Relaxed structures: Hf3ZrBi2P2

In Hf3ZrBi2P2, every Zr atom was replaced by Ti, Nb or Ta. Each began in the structure of Hf3ZrBi2P2, and the atoms and the lattice relaxed within its symmetry.

Hf3ZrBi2P2 (P3m1), relaxed in LDA (VASP):
{"group": "P3m1", "cell": {"a": 3.778, "c": 13.279}, "sites": [["Bi", "1a", 0, 0, 0.6494], ["Bi", "1b", "1/3", "2/3", 0.1521], ["Hf", "1a", 0, 0, 0.0007], ["Hf", "1a", 0, 0, 0.3033], ["Hf", "1b", "1/3", "2/3", 0.4979], ["P", "1c", "2/3", "1/3", 0.4006], ["P", "1c", "2/3", "1/3", 0.9042], ["Zr", "1b", "1/3", "2/3", 0.8033]]}

Hf3ZrBi2P2 (P3m1), relaxed in SCAN+rVV10 (VASP):
{"group": "P3m1", "cell": {"a": 3.808, "c": 13.281}, "sites": [["Bi", "1a", 0, 0, 0.6485], ["Bi", "1b", "1/3", "2/3", 0.1523], ["Hf", "1a", 0, 0, 0.0018], ["Hf", "1a", 0, 0, 0.3024], ["Hf", "1b", "1/3", "2/3", 0.4985], ["P", "1c", "2/3", "1/3", 0.4005], ["P", "1c", "2/3", "1/3", 0.9052], ["Zr", "1b", "1/3", "2/3", 0.8025]]}

Hf3NbBi2P2 (P3m1), relaxed in PBEsol (our DFT code):
{"group": "P3m1", "cell": {"a": 3.767, "c": 13.222}, "sites": [["Bi", "1a", 0, 0, 0.6573], ["Bi", "1b", "1/3", "2/3", 0.1491], ["Hf", "1a", 0, 0, 0.3038], ["Hf", "1a", 0, 0, 0.9945], ["Hf", "1b", "1/3", "2/3", 0.4999], ["Nb", "1b", "1/3", "2/3", 0.808], ["P", "1c", "2/3", "1/3", 0.4019], ["P", "1c", "2/3", "1/3", 0.897]]}

Hf3NbBi2P2 (P3m1), relaxed in HSE06 (our DFT code):
{"group": "P3m1", "cell": {"a": 3.798, "c": 13.218}, "sites": [["Bi", "1a", 0, 0, 0.658], ["Bi", "1b", "1/3", "2/3", 0.1487], ["Hf", "1a", 0, 0, 0.3032], ["Hf", "1a", 0, 0, 0.994], ["Hf", "1b", "1/3", "2/3", 0.5008], ["Nb", "1b", "1/3", "2/3", 0.8082], ["P", "1c", "2/3", "1/3", 0.4021], ["P", "1c", "2/3", "1/3", 0.8964]]}

Hf3TaBi2P2 (P3m1), relaxed in PBEsol (our DFT code):
{"group": "P3m1", "cell": {"a": 3.772, "c": 13.166}, "sites": [["Bi", "1a", 0, 0, 0.658], ["Bi", "1b", "1/3", "2/3", 0.1489], ["Hf", "1a", 0, 0, 0.304], ["Hf", "1a", 0, 0, 0.9939], ["Hf", "1b", "1/3", "2/3", 0.5002], ["P", "1c", "2/3", "1/3", 0.4023], ["P", "1c", "2/3", "1/3", 0.896], ["Ta", "1b", "1/3", "2/3", 0.8082]]}

Hf3TaBi2P2 (P3m1), relaxed in LDA (VASP):
{"group": "P3m1", "cell": {"a": 3.753, "c": 13.077}, "sites": [["Bi", "1a", 0, 0, 0.6575], ["Bi", "1b", "1/3", "2/3", 0.149], ["Hf", "1a", 0, 0, 0.3042], ["Hf", "1a", 0, 0, 0.9941], ["Hf", "1b", "1/3", "2/3", 0.5], ["P", "1c", "2/3", "1/3", 0.4023], ["P", "1c", "2/3", "1/3", 0.8964], ["Ta", "1b", "1/3", "2/3", 0.8081]]}

Hf3TaBi2P2 (P3m1), relaxed in SCAN+rVV10 (VASP):
{"group": "P3m1", "cell": {"a": 3.778, "c": 13.045}, "sites": [["Bi", "1a", 0, 0, 0.6576], ["Bi", "1b", "1/3", "2/3", 0.1489], ["Hf", "1a", 0, 0, 0.3034], ["Hf", "1a", 0, 0, 0.9942], ["Hf", "1b", "1/3", "2/3", 0.501], ["P", "1c", "2/3", "1/3", 0.4024], ["P", "1c", "2/3", "1/3", 0.8959], ["Ta", "1b", "1/3", "2/3", 0.808]]}

Hf3TaBi2P2 (P3m1), relaxed in r2SCAN+SOC (our DFT code):
{"group": "P3m1", "cell": {"a": 3.815, "c": 13.135}, "sites": [["Bi", "1a", 0, 0, 0.6578], ["Bi", "1b", "1/3", "2/3", 0.1488], ["Hf", "1a", 0, 0, 0.3041], ["Hf", "1a", 0, 0, 0.9933], ["Hf", "1b", "1/3", "2/3", 0.5003], ["P", "1c", "2/3", "1/3", 0.4024], ["P", "1c", "2/3", "1/3", 0.8958], ["Ta", "1b", "1/3", "2/3", 0.809]]}

Hf3TaBi2P2 (P3m1), relaxed in HSE06 (our DFT code):
{"group": "P3m1", "cell": {"a": 3.803, "c": 13.169}, "sites": [["Bi", "1a", 0, 0, 0.6585], ["Bi", "1b", "1/3", "2/3", 0.1486], ["Hf", "1a", 0, 0, 0.3035], ["Hf", "1a", 0, 0, 0.9935], ["Hf", "1b", "1/3", "2/3", 0.501], ["P", "1c", "2/3", "1/3", 0.4024], ["P", "1c", "2/3", "1/3", 0.8956], ["Ta", "1b", "1/3", "2/3", 0.8084]]}

Hf3NbBi2P2 (P3m1), held on the lattice of Hf3ZrBi2P2, relaxed in r2SCAN (our DFT code):
{"group": "P3m1", "cell": {"a": 3.847, "c": 13.385}, "sites": [["Bi", "1a", 0, 0, 0.6571], ["Bi", "1b", "1/3", "2/3", 0.1491], ["Hf", "1a", 0, 0, 0.304], ["Hf", "1a", 0, 0, 0.9939], ["Hf", "1b", "1/3", "2/3", 0.4992], ["Nb", "1b", "1/3", "2/3", 0.8091], ["P", "1c", "2/3", "1/3", 0.4018], ["P", "1c", "2/3", "1/3", 0.8975]]}

Hf3NbBi2P2 (P3m1), held on the lattice of Hf3ZrBi2P2, relaxed in PBEsol (our DFT code):
{"group": "P3m1", "cell": {"a": 3.799, "c": 13.367}, "sites": [["Bi", "1a", 0, 0, 0.6576], ["Bi", "1b", "1/3", "2/3", 0.149], ["Hf", "1a", 0, 0, 0.3043], ["Hf", "1a", 0, 0, 0.9938], ["Hf", "1b", "1/3", "2/3", 0.4991], ["Nb", "1b", "1/3", "2/3", 0.8089], ["P", "1c", "2/3", "1/3", 0.4018], ["P", "1c", "2/3", "1/3", 0.897]]}

Hf3NbBi2P2 (P3m1), held on the lattice of Hf3ZrBi2P2, relaxed in HSE06 (our DFT code):
{"group": "P3m1", "cell": {"a": 3.829, "c": 13.397}, "sites": [["Bi", "1a", 0, 0, 0.6584], ["Bi", "1b", "1/3", "2/3", 0.1487], ["Hf", "1a", 0, 0, 0.3038], ["Hf", "1a", 0, 0, 0.9933], ["Hf", "1b", "1/3", "2/3", 0.4998], ["Nb", "1b", "1/3", "2/3", 0.8092], ["P", "1c", "2/3", "1/3", 0.4019], ["P", "1c", "2/3", "1/3", 0.8965]]}
